Relaxed structures: NaMoO2

Films of NaMoO2 with (11-20) faces were cut to different thicknesses. Each has the bulk's composition, and bare surfaces. Indices refer to the conventional cell of the ordered crystal (R-3m). The in-plane lattice was held at the bulk's, and all atoms relaxed.

NaMoO2 (R-3m), relaxed in r2SCAN:
{"group": "R-3m", "cell": {"a": 2.836, "c": 17.694}, "sites": [["Mo", "3a", 0, 0, 0], ["Na", "3b", 0, 0, 0.5], ["O", "6c", 0, 0, 0.2564]]}

The (11-20) surface of NaMoO2 (R-3m), 4.2 Å film, relaxed in r2SCAN:
12
Lattice="6.121 -0.0095 0 -1.3066 4.735 0 0 0 15.8229" pbc="T T F"
Na 3.06 -0.005 6.208
O 0.939 1.163 6.473
O 3.876 3.562 6.473
Mo -0.653 2.368 6.734
Mo 0 0 7.911
O 4.269 1.16 7.911
Na 2.407 2.363 7.911
O 0.546 3.566 7.911
Mo -0.653 2.368 9.089
O 0.939 1.163 9.35
O 3.876 3.562 9.35
Na 3.06 -0.005 9.615

The (11-20) surface of NaMoO2 (R-3m), 5.6 Å film, relaxed in r2SCAN:
16
Lattice="6.121 -0.0095 0 -1.3066 4.735 0 0 0 17.2344" pbc="T T F"
Na 3.06 -0.005 6.136
O 0.948 1.189 6.491
O 3.866 3.537 6.491
Mo -0.653 2.368 6.924
Mo 0 0 7.771
O 4.261 1.079 7.773
Na 2.407 2.363 7.833
O 0.553 3.647 7.773
Na 3.06 -0.005 9.401
O 1.206 1.279 9.461
Mo -0.653 2.368 9.463
O 3.608 3.446 9.461
Mo 0 0 10.31
O 4.519 1.169 10.744
O 0.295 3.556 10.744
Na 2.407 2.363 11.099

The (11-20) surface of NaMoO2 (R-3m), 7.1 Å film, relaxed in r2SCAN:
20
Lattice="6.121 -0.0095 0 -1.3066 4.735 0 0 0 18.6459" pbc="T T F"
Na 3.06 -0.005 6.154
O 0.911 1.193 6.424
O 3.904 3.532 6.424
Mo -0.653 2.368 6.802
Na 2.407 2.363 7.77
Mo 0 0 7.941
O 4.308 1.168 7.886
O 0.507 3.558 7.886
Na 3.06 -0.005 9.323
O 1.117 1.219 9.323
Mo -0.653 2.368 9.323
O 3.698 3.507 9.323
Mo 0 0 10.705
O 4.308 1.168 10.76
O 0.507 3.558 10.76
Na 2.407 2.363 10.876
Mo -0.653 2.368 11.843
O 0.911 1.193 12.222
O 3.904 3.532 12.222
Na 3.06 -0.005 12.492

The (11-20) surface of NaMoO2 (R-3m), 8.5 Å film, relaxed in r2SCAN:
24
Lattice="6.121 -0.0095 0 -1.3066 4.735 0 0 0 20.0573" pbc="T T F"
Na 3.06 -0.005 6.132
O 0.95 1.192 6.371
O 3.865 3.534 6.371
Mo -0.653 2.368 6.825
Mo 0 0 7.723
Na 2.407 2.363 7.741
O 4.302 1.144 7.853
O 0.513 3.581 7.853
Na 3.06 -0.005 9.333
O 1.077 1.124 9.279
O 3.738 3.602 9.279
Mo -0.653 2.368 9.404
Mo 0 0 10.653
Na 2.407 2.363 10.725
O 4.391 1.234 10.778
O 0.423 3.491 10.778
O 1.166 1.214 12.204
O 3.649 3.512 12.204
Na 3.06 -0.005 12.317
Mo -0.653 2.368 12.334
Mo 0 0 13.232
O 4.518 1.166 13.686
O 0.296 3.559 13.686
Na 2.407 2.363 13.925
